Relaxed structures: YTlGeI6

In YTlGeI6, every Ge atom was replaced by Sn or Pb. Each began in the structure of YTlGeI6, and the atoms and the lattice relaxed within its symmetry.

YTlGeI6 (P312), relaxed in MS-PBEl (VASP):
{"group": "P312", "cell": {"a": 7.831, "c": 7.848}, "sites": [["Ge", "1b", 0, 0, 0.5], ["I", "6l", 0.3304, 0.0308, 0.2788], ["Tl", "1c", "1/3", "2/3", 0], ["Y", "1f", "2/3", "1/3", 0.5]]}

YTlGeI6 (P312), relaxed in PBE0 (VASP):
{"group": "P312", "cell": {"a": 7.75, "c": 7.728}, "sites": [["Ge", "1b", 0, 0, 0.5], ["I", "6l", 0.3313, 0.0314, 0.2756], ["Tl", "1c", "1/3", "2/3", 0], ["Y", "1f", "2/3", "1/3", 0.5]]}

YTlGeI6 (P312), relaxed in BLYP (SIESTA):
{"group": "P312", "cell": {"a": 8.042, "c": 7.914}, "sites": [["Ge", "1b", 0, 0, 0.5], ["I", "6l", 0.337, 0.0394, 0.2744], ["Tl", "1c", "1/3", "2/3", 0], ["Y", "1f", "2/3", "1/3", 0.5]]}

YTlSnI6 (P312), relaxed in PBEsol (our DFT code):
{"group": "P312", "cell": {"a": 7.872, "c": 7.282}, "sites": [["I", "6l", 0.3461, 0.0365, 0.2582], ["Sn", "1b", 0, 0, 0.5], ["Tl", "1c", "1/3", "2/3", 0], ["Y", "1f", "2/3", "1/3", 0.5]]}

YTlSnI6 (P312), relaxed in LDA (GPAW):
{"group": "P312", "cell": {"a": 7.771, "c": 7.02}, "sites": [["I", "6l", 0.3456, 0.0363, 0.2506], ["Sn", "1b", 0, 0, 0.5], ["Tl", "1c", "1/3", "2/3", 0], ["Y", "1f", "2/3", "1/3", 0.5]]}

YTlSnI6 (P312), relaxed in r2SCAN+SOC (our DFT code):
{"group": "P312", "cell": {"a": 7.978, "c": 7.49}, "sites": [["I", "6l", 0.3463, 0.035, 0.2631], ["Sn", "1b", 0, 0, 0.5], ["Tl", "1c", "1/3", "2/3", 0], ["Y", "1f", "2/3", "1/3", 0.5]]}

YTlSnI6 (P312), relaxed in MS-PBEl (VASP):
{"group": "P312", "cell": {"a": 8.062, "c": 7.867}, "sites": [["I", "6l", 0.3464, 0.0356, 0.2749], ["Sn", "1b", 0, 0, 0.5], ["Tl", "1c", "1/3", "2/3", 0], ["Y", "1f", "2/3", "1/3", 0.5]]}

YTlSnI6 (P312), relaxed in PBE0 (VASP):
{"group": "P312", "cell": {"a": 7.988, "c": 7.635}, "sites": [["I", "6l", 0.3473, 0.0372, 0.2687], ["Sn", "1b", 0, 0, 0.5], ["Tl", "1c", "1/3", "2/3", 0], ["Y", "1f", "2/3", "1/3", 0.5]]}

YTlSnI6 (P312), relaxed in HSE06 (VASP):
{"group": "P312", "cell": {"a": 7.996, "c": 7.646}, "sites": [["I", "6l", 0.3473, 0.0373, 0.2692], ["Sn", "1b", 0, 0, 0.5], ["Tl", "1c", "1/3", "2/3", 0], ["Y", "1f", "2/3", "1/3", 0.5]]}

YTlSnI6 (P312), relaxed in BLYP (SIESTA):
{"group": "P312", "cell": {"a": 8.264, "c": 7.861}, "sites": [["I", "6l", 0.3516, 0.0428, 0.2698], ["Sn", "1b", 0, 0, 0.5], ["Tl", "1c", "1/3", "2/3", 0], ["Y", "1f", "2/3", "1/3", 0.5]]}

YTlPbI6 (P312), relaxed in PBEsol (our DFT code):
{"group": "P312", "cell": {"a": 7.933, "c": 7.28}, "sites": [["I", "6l", 0.3513, 0.0377, 0.2563], ["Pb", "1b", 0, 0, 0.5], ["Tl", "1c", "1/3", "2/3", 0], ["Y", "1f", "2/3", "1/3", 0.5]]}

YTlPbI6 (P312), relaxed in LDA (GPAW):
{"group": "P312", "cell": {"a": 7.825, "c": 7.023}, "sites": [["I", "6l", 0.3505, 0.0374, 0.2487], ["Pb", "1b", 0, 0, 0.5], ["Tl", "1c", "1/3", "2/3", 0], ["Y", "1f", "2/3", "1/3", 0.5]]}

YTlPbI6 (P312), relaxed in r2SCAN+SOC (our DFT code):
{"group": "P312", "cell": {"a": 8.039, "c": 7.486}, "sites": [["I", "6l", 0.3512, 0.0362, 0.2613], ["Pb", "1b", 0, 0, 0.5], ["Tl", "1c", "1/3", "2/3", 0], ["Y", "1f", "2/3", "1/3", 0.5]]}

YTlPbI6 (P312), relaxed in MS-PBEl (VASP):
{"group": "P312", "cell": {"a": 8.133, "c": 7.859}, "sites": [["I", "6l", 0.3511, 0.0371, 0.2732], ["Pb", "1b", 0, 0, 0.5], ["Tl", "1c", "1/3", "2/3", 0], ["Y", "1f", "2/3", "1/3", 0.5]]}

YTlPbI6 (P312), relaxed in PBE0 (VASP):
{"group": "P312", "cell": {"a": 8.056, "c": 7.623}, "sites": [["I", "6l", 0.3521, 0.0386, 0.2669], ["Pb", "1b", 0, 0, 0.5], ["Tl", "1c", "1/3", "2/3", 0], ["Y", "1f", "2/3", "1/3", 0.5]]}

YTlPbI6 (P312), relaxed in HSE06 (VASP):
{"group": "P312", "cell": {"a": 8.063, "c": 7.637}, "sites": [["I", "6l", 0.3521, 0.0386, 0.2674], ["Pb", "1b", 0, 0, 0.5], ["Tl", "1c", "1/3", "2/3", 0], ["Y", "1f", "2/3", "1/3", 0.5]]}

YTlPbI6 (P312), relaxed in BLYP (SIESTA):
{"group": "P312", "cell": {"a": 8.323, "c": 7.849}, "sites": [["I", "6l", 0.3555, 0.0437, 0.2685], ["Pb", "1b", 0, 0, 0.5], ["Tl", "1c", "1/3", "2/3", 0], ["Y", "1f", "2/3", "1/3", 0.5]]}

YTlSnI6 (P312), held on the lattice of YTlGeI6, relaxed in r2SCAN (our DFT code):
{"group": "P312", "cell": {"a": 7.76, "c": 7.569}, "sites": [["I", "6l", 0.3449, 0.0318, 0.2611], ["Sn", "1b", 0, 0, 0.5], ["Tl", "1c", "1/3", "2/3", 0], ["Y", "1f", "2/3", "1/3", 0.5]]}

YTlSnI6 (P312), held on the lattice of YTlGeI6, relaxed in PBEsol (our DFT code):
{"group": "P312", "cell": {"a": 7.65, "c": 7.342}, "sites": [["I", "6l", 0.3448, 0.0339, 0.2545], ["Sn", "1b", 0, 0, 0.5], ["Tl", "1c", "1/3", "2/3", 0], ["Y", "1f", "2/3", "1/3", 0.5]]}

YTlSnI6 (P312), held on the lattice of YTlGeI6, relaxed in LDA (GPAW):
{"group": "P312", "cell": {"a": 7.563, "c": 7.068}, "sites": [["I", "6l", 0.3442, 0.0351, 0.2465], ["Sn", "1b", 0, 0, 0.5], ["Tl", "1c", "1/3", "2/3", 0], ["Y", "1f", "2/3", "1/3", 0.5]]}

YTlSnI6 (P312), held on the lattice of YTlGeI6, relaxed in r2SCAN+SOC (our DFT code):
{"group": "P312", "cell": {"a": 7.761, "c": 7.539}, "sites": [["I", "6l", 0.3449, 0.0315, 0.2601], ["Sn", "1b", 0, 0, 0.5], ["Tl", "1c", "1/3", "2/3", 0], ["Y", "1f", "2/3", "1/3", 0.5]]}

YTlSnI6 (P312), held on the lattice of YTlGeI6, relaxed in MS-PBEl (VASP):
{"group": "P312", "cell": {"a": 7.831, "c": 7.854}, "sites": [["I", "6l", 0.3451, 0.0303, 0.2705], ["Sn", "1b", 0, 0, 0.5], ["Tl", "1c", "1/3", "2/3", 0], ["Y", "1f", "2/3", "1/3", 0.5]]}

YTlSnI6 (P312), held on the lattice of YTlGeI6, relaxed in PBE0 (VASP):
{"group": "P312", "cell": {"a": 7.752, "c": 7.725}, "sites": [["I", "6l", 0.3461, 0.0321, 0.2666], ["Sn", "1b", 0, 0, 0.5], ["Tl", "1c", "1/3", "2/3", 0], ["Y", "1f", "2/3", "1/3", 0.5]]}

YTlSnI6 (P312), held on the lattice of YTlGeI6, relaxed in HSE06 (VASP):
{"group": "P312", "cell": {"a": 7.766, "c": 7.727}, "sites": [["I", "6l", 0.346, 0.0323, 0.2669], ["Sn", "1b", 0, 0, 0.5], ["Tl", "1c", "1/3", "2/3", 0], ["Y", "1f", "2/3", "1/3", 0.5]]}

YTlSnI6 (P312), held on the lattice of YTlGeI6, relaxed in BLYP (SIESTA):
{"group": "P312", "cell": {"a": 8.042, "c": 7.916}, "sites": [["I", "6l", 0.3502, 0.0387, 0.2673], ["Sn", "1b", 0, 0, 0.5], ["Tl", "1c", "1/3", "2/3", 0], ["Y", "1f", "2/3", "1/3", 0.5]]}
